Relaxed structures: BaPbCl4

One point defect at a time was put into BaPbCl4: Cl vacancy; Pb vacancy; Ba-on-Pb antisite. The perfect cell has 24 atoms. Its lattice was held, and the atoms relaxed.

BaPbCl4 (P4/mmm), relaxed in BLYP (SIESTA):
{"group": "P4/mmm", "cell": {"a": 5.153, "c": 7.309}, "sites": [["Ba", "1a", 0, 0, 0], ["Cl", "4i", 0, 0.5, 0.2595], ["Pb", "1d", 0.5, 0.5, 0.5]]}

A neutral Cl vacancy in BaPbCl4 (P4/mmm), 24-atom cell, spin-polarized, relaxed in r2SCAN (VASP):
23
Lattice="0 10.1178 0 -10.1178 0 0 5.0589 5.0589 7.1866" pbc="T T T"
Ba -5.059 5.023 0.092
Ba -5.059 10.154 0.092
Cl -7.698 5 1.805
Cl -2.42 5 1.805
Cl -7.698 10.177 1.805
Cl -2.42 10.177 1.805
Cl -5.059 2.529 1.911
Cl 0 7.588 1.914
Cl -5.059 7.588 1.98
Pb -2.27 2.529 3.51
Pb 2.27 2.529 3.51
Pb -2.473 7.588 3.659
Pb 2.473 7.588 3.659
Cl -2.472 5.096 5.267
Cl 2.472 5.096 5.267
Cl -2.472 10.081 5.267
Cl 2.472 10.081 5.267
Cl -5.059 12.647 5.318
Cl 0 7.588 5.352
Cl -5.059 7.588 5.488
Cl 0 12.647 5.471
Ba -5.059 10.232 7.063
Ba -5.059 15.062 7.063

A neutral Cl vacancy in BaPbCl4 (P4/mmm), 24-atom cell, spin-polarized, relaxed in BLYP (SIESTA) (doubtful):
23
Lattice="0 10.305 0 -10.305 0 0 5.1525 5.1525 7.3089" pbc="T T T"
Ba -5.153 5.135 0.047
Ba -5.153 10.323 0.047
Cl -7.855 5.053 1.849
Cl -2.45 5.053 1.849
Cl -7.855 10.405 1.849
Cl -2.45 10.405 1.849
Cl -5.153 2.576 1.926
Cl -5.153 7.729 1.948
Cl 0 7.729 1.906
Pb -2.533 7.729 3.679
Pb 2.533 7.729 3.679
Pb -2.566 12.881 3.714
Pb 2.566 12.881 3.714
Cl 0 12.881 5.35
Cl -2.553 5.167 5.386
Cl 2.553 5.167 5.386
Cl 0 7.729 5.434
Cl -2.553 10.291 5.386
Cl 2.553 10.291 5.386
Cl -5.153 12.881 5.365
Cl -5.153 7.729 5.635
Ba -5.153 10.408 7.211
Ba -5.153 15.355 7.211

A neutral Pb vacancy in BaPbCl4 (P4/mmm), 24-atom cell, spin-polarized, relaxed in r2SCAN (VASP):
{"group": "I4/mmm", "cell": {"a": 10.118, "c": 14.373}, "sites": [["Ba", "8f", 0.25, 0.25, 0.25], ["Cl", "16n", 0, 0.2396, 0.1176], ["Cl", "16n", 0, 0.2792, 0.3763], ["Pb", "2a", 0, 0, 0], ["Pb", "4c", 0, 0.5, 0]]}

A neutral Pb vacancy in BaPbCl4 (P4/mmm), 24-atom cell, spin-polarized, relaxed in PBEsol (VASP) (doubtful):
{"group": "I4/mmm", "cell": {"a": 9.985, "c": 14.178}, "sites": [["Ba", "8f", 0.25, 0.25, 0.25], ["Cl", "16n", 0, 0.2405, 0.1179], ["Cl", "16n", 0, 0.2782, 0.3756], ["Pb", "2a", 0, 0, 0], ["Pb", "4c", 0, 0.5, 0]]}

A neutral Pb vacancy in BaPbCl4 (P4/mmm), 24-atom cell, spin-polarized, relaxed in BLYP (SIESTA):
{"group": "I4/mmm", "cell": {"a": 10.305, "c": 14.618}, "sites": [["Ba", "8f", 0.25, 0.25, 0.25], ["Cl", "16n", 0, 0.2468, 0.12], ["Cl", "16n", 0, 0.262, 0.3781], ["Pb", "2a", 0, 0, 0], ["Pb", "4c", 0, 0.5, 0]]}

A neutral Ba-on-Pb antisite in BaPbCl4 (P4/mmm), 24-atom cell, relaxed in r2SCAN (VASP):
{"group": "I4/mmm", "cell": {"a": 10.118, "c": 14.373}, "sites": [["Ba", "2b", 0, 0, 0.5], ["Ba", "8f", 0.25, 0.25, 0.25], ["Cl", "16n", 0, 0.2488, 0.1196], ["Cl", "16n", 0, 0.2566, 0.3774], ["Pb", "2a", 0, 0, 0], ["Pb", "4c", 0, 0.5, 0]]}

A neutral Ba-on-Pb antisite in BaPbCl4 (P4/mmm), 24-atom cell, relaxed in PBEsol (VASP):
{"group": "I4/mmm", "cell": {"a": 9.985, "c": 14.178}, "sites": [["Ba", "2b", 0, 0, 0.5], ["Ba", "8f", 0.25, 0.25, 0.25], ["Cl", "16n", 0, 0.2489, 0.1198], ["Cl", "16n", 0, 0.2563, 0.3773], ["Pb", "2a", 0, 0, 0], ["Pb", "4c", 0, 0.5, 0]]}

A neutral Ba-on-Pb antisite in BaPbCl4 (P4/mmm), 24-atom cell, relaxed in BLYP (SIESTA):
{"group": "I4/mmm", "cell": {"a": 10.305, "c": 14.618}, "sites": [["Ba", "2b", 0, 0, 0.5], ["Ba", "8f", 0.25, 0.25, 0.25], ["Cl", "16n", 0, 0.2489, 0.12], ["Cl", "16n", 0, 0.2559, 0.3771], ["Pb", "2a", 0, 0, 0], ["Pb", "4c", 0, 0.5, 0]]}
